Relaxed structures: La2YIn3Te6

In La2YIn3Te6, every Te atom was replaced by S or Se. Each began in the structure of La2YIn3Te6, and the atoms and the lattice relaxed within its symmetry.

La2YIn3Te6 (C2/m), relaxed in r2SCAN (VASP):
{"group": "C2/m", "cell": {"a": 7.903, "b": 13.675, "c": 8.488, "beta": 108.05}, "sites": [["In", "2d", 0, 0.5, 0.5], ["In", "4h", 0, 0.1677, 0.5], ["La", "4g", 0, 0.3335, 0], ["Te", "4i", 0.2462, 0, 0.7728], ["Te", "8j", 0.2354, 0.1609, 0.2235], ["Y", "2a", 0, 0, 0]]}

La2YIn3Te6 (C2/m), relaxed in PBEsol (VASP):
{"group": "C2/m", "cell": {"a": 7.709, "b": 13.337, "c": 8.362, "beta": 107.87}, "sites": [["In", "2d", 0, 0.5, 0.5], ["In", "4h", 0, 0.1692, 0.5], ["La", "4g", 0, 0.3338, 0], ["Te", "4i", 0.2444, 0, 0.7672], ["Te", "8j", 0.2373, 0.1611, 0.2289], ["Y", "2a", 0, 0, 0]]}

La2YIn3S6 (C2/m), relaxed in PBEsol (VASP):
{"group": "C2/m", "cell": {"a": 7.102, "b": 12.28, "c": 7.678, "beta": 107.87}, "sites": [["In", "2d", 0, 0.5, 0.5], ["In", "4h", 0, 0.1666, 0.5], ["La", "4g", 0, 0.3333, 0], ["S", "4i", 0.2491, 0, 0.7869], ["S", "8j", 0.2294, 0.1599, 0.208], ["Y", "2a", 0, 0, 0]]}

La2YIn3Se6 (C2/m), relaxed in PBEsol (VASP):
{"group": "C2/m", "cell": {"a": 7.328, "b": 12.673, "c": 7.933, "beta": 107.87}, "sites": [["In", "2d", 0, 0.5, 0.5], ["In", "4h", 0, 0.1678, 0.5], ["La", "4g", 0, 0.3335, 0], ["Se", "4i", 0.2476, 0, 0.7795], ["Se", "8j", 0.2325, 0.1604, 0.2161], ["Y", "2a", 0, 0, 0]]}
